Relaxed structures: La2ScGe2

The outermost plane of La on both faces of a (100) film of La2ScGe2 was replaced by Y, Ce or Lu. The film has 10 atoms in its cell. They relaxed, at the in-plane lattice that an earlier step gave it.

A (100) film of La2ScGe2, about 8 Å thick (on the ordered crystal's own axes), relaxed in PBEsol (our DFT code):
10
Lattice="7.4648 0 0 0 4.5178 0 0 0 19.3558" pbc="T T F"
La 4.827 0 6.507
Ge 2.838 2.259 6.937
Sc 0.131 2.259 7.902
Ge 4.715 2.259 8.696
La 2.418 0 9.148
La 6.15 0 10.208
Ge 0.983 2.259 10.66
Sc 3.864 2.259 11.454
Ge 6.571 2.259 12.419
La 1.095 0 12.849

A (100) film of La2ScGe2, about 8 Å thick (on the ordered crystal's own axes), relaxed in optB88-vdW (SIESTA):
10
Lattice="7.4648 0 0 0 4.5178 0 0 0 19.3558" pbc="T T F"
La 4.922 0 6.438
Ge 2.824 2.259 6.789
Sc 0.084 2.259 7.882
Ge 4.713 2.259 8.661
La 2.387 0 9.084
La 6.119 0 10.271
Ge 0.981 2.259 10.695
Sc 3.816 2.259 11.474
Ge 6.556 2.259 12.567
La 1.19 0 12.918

A (100) film of La2ScGe2, about 8 Å thick (on the ordered crystal's own axes), with Y for the outermost La, relaxed in PBEsol (our DFT code):
10
Lattice="7.4648 0 0 0 4.5178 0 0 0 19.343" pbc="T T F"
Y 4.762 0 6.716
Ge 2.893 2.259 6.922
Sc 0.144 2.259 7.824
Ge 4.71 2.259 8.733
La 2.42 0 9.165
La 6.152 0 10.178
Ge 0.977 2.259 10.61
Sc 3.877 2.259 11.519
Ge 6.626 2.259 12.421
Y 1.03 0 12.627

A (100) film of La2ScGe2, about 8 Å thick (on the ordered crystal's own axes), with Ce for the outermost La, spin-polarized, relaxed in PBEsol (our DFT code):
10
Lattice="7.4648 0 0 0 4.5178 0 0 0 19.343" pbc="T T F"
Ce 4.859 0 6.612
Ge 2.89 2.259 6.915
Sc 0.081 2.259 7.819
Ge 4.705 2.259 8.725
La 2.394 0 9.096
La 6.126 0 10.247
Ge 0.973 2.259 10.618
Sc 3.813 2.259 11.524
Ge 6.622 2.259 12.428
Ce 1.127 0 12.732

A (100) film of La2ScGe2, about 8 Å thick (on the ordered crystal's own axes), with Lu for the outermost La, relaxed in PBEsol (our DFT code):
10
Lattice="7.4648 0 0 0 4.5178 0 0 0 19.343" pbc="T T F"
Lu 4.75 0 6.826
Ge 2.923 2.259 6.921
Sc 0.143 2.259 7.79
Ge 4.693 2.259 8.776
La 2.419 0 9.17
La 6.152 0 10.173
Ge 0.961 2.259 10.567
Sc 3.876 2.259 11.553
Ge 6.656 2.259 12.422
Lu 1.018 0 12.517

A (100) film of La2ScGe2, about 8 Å thick (on the ordered crystal's own axes), with Lu for the outermost La, relaxed in optB88-vdW (SIESTA):
10
Lattice="7.4648 0 0 0 4.5178 0 0 0 19.343" pbc="T T F"
Lu 4.81 0 6.754
Ge 2.928 2.259 6.781
Sc 0.09 2.259 7.764
Ge 4.71 2.259 8.74
La 2.392 0 9.101
La 6.124 0 10.242
Ge 0.977 2.259 10.603
Sc 3.822 2.259 11.579
Lu 1.077 0 12.589
Ge 6.661 2.259 12.562
